Relaxed structures: Ag2O3

A uniaxial stress strained Ag2O3 along [001]. Positive strain is tensile. The atoms and the rest of the lattice relaxed, so that the only stress is the imposed one.

Ag2O3 (Fdd2), -0.5% uniaxial strain along [001], relaxed in PBEsol (VASP):
{"group": "Fdd2", "cell": {"a": 10.45, "b": 12.846, "c": 3.665}, "sites": [["Ag", "16b", 0.1174, 0.2032, 0.4995], ["O", "8a", 0, 0, 0.5889], ["O", "16b", 0.0169, 0.3324, 0.6169]]}

Ag2O3 (Fdd2), -1% uniaxial strain along [001], relaxed in PBEsol (VASP):
{"group": "Fdd2", "cell": {"a": 10.463, "b": 12.867, "c": 3.647}, "sites": [["Ag", "16b", 0.1175, 0.2968, 0.0005], ["O", "8a", 0, 0, 0.4101], ["O", "16b", 0.0173, 0.1677, 0.8835]]}

Ag2O3 (Fdd2), -1.5% uniaxial strain along [001], relaxed in PBEsol (VASP):
{"group": "Fdd2", "cell": {"a": 10.477, "b": 12.888, "c": 3.628}, "sites": [["Ag", "16b", 0.1175, 0.2032, 0.4994], ["O", "8a", 0, 0, 0.5909], ["O", "16b", 0.0176, 0.3323, 0.6161]]}

Ag2O3 (Fdd2), -1.5% uniaxial strain along [001], other dimensions held, relaxed in PBEsol (VASP):
{"group": "Fdd2", "cell": {"a": 10.437, "b": 12.825, "c": 3.628}, "sites": [["Ag", "16b", 0.1177, 0.2032, 0.4995], ["O", "8a", 0, 0, 0.5932], ["O", "16b", 0.0169, 0.3324, 0.6148]]}
